Ga2AlAsP4 (Amm2)

This crystal was built from Ga2AlBP4 (Amm2; itself made from AlP by substitution) by replacing B by As.

Our DFT code relaxed the cell in r2SCAN, with our DFT code's soft PAW datasets, plane waves to 500 eV, Gaussian smearing of 0.1 eV. A copy was also relaxed with PBEsol (our DFT code), the machine-learned potential MACE-MPA-0 and MS1 (VASP).

Computing times, on virtual CPUs of a shared AMD EPYC server
Method | k-points | One run
r2SCAN (our DFT code) | 10×6×6 | 86 s on 1 CPU
PBEsol (our DFT code) | 10×6×6 | 58 s on 1 CPU
SCAN (GPAW) | 10×6×6 | not given
MS1 (VASP) | 10×6×6 | not given
HSE06 (our DFT code) | 10×6×6 | 63 s on 8 CPUs
MACE-MPA-0 | n/a | under 1 s on 1 CPU
One run is the wall time to compute the 8-atom cell from scratch, at fixed geometry with those k-points, plus any analysis of its bands, orbitals and charges, which differs between methods.

The formation energy's elemental references include orthorhombic P. MS1 is a meta-GGA “made simple”, with one fitted parameter. The density of states is a broadened average over interpolated bands, and can be 20% or more from the value at the Fermi level itself.

The crystal is orthorhombic, Amm2 (No. 38), with a = 3.943 Å, b = 8.170 Å, c = 10.392 Å. Its sites are As 2a (0, 0, 0.0179); Al 2a (0, 0, 0.4855); P 4d (0, 0.279, 0.1251), 2b (1/2, 0, 0.8871), 2b (1/2, 0, 0.3592); Ga 4e (1/2, 0.260, 0.2501).

At 0 K, r2SCAN finds no imaginary vibration at the zone centre, though MACE-MPA-0 finds almost no stiffness against one strain.

Property | Method and value
Formation energy (eV/atom) | r2SCAN gives −0.251, PBEsol gives −0.173, MACE-MPA-0 gives −0.237, MS1 gives −0.194
Volume per atom (Å³) | r2SCAN gives 20.92, PBEsol gives 20.67, MACE-MPA-0 gives 21.37, MS1 gives 21.31
Bulk modulus (GPa) | PBEsol gives 49
Density of states at E_F (states/eV per atom) | r2SCAN gives 0.18, PBEsol gives 0.20, MS1 gives 0.20
Shear modulus (GPa) | PBEsol gives 15
Debye temperature from elasticity (K) | PBEsol gives 247

It has no band gap in r2SCAN. It has none in HSE06 either. Local-orbital rev-vdW-DF2 in the program CP2K has no result, as it failed a test of convergence. The tight-binding model GFN1-xTB has no result, as it relaxes the crystal to another structure.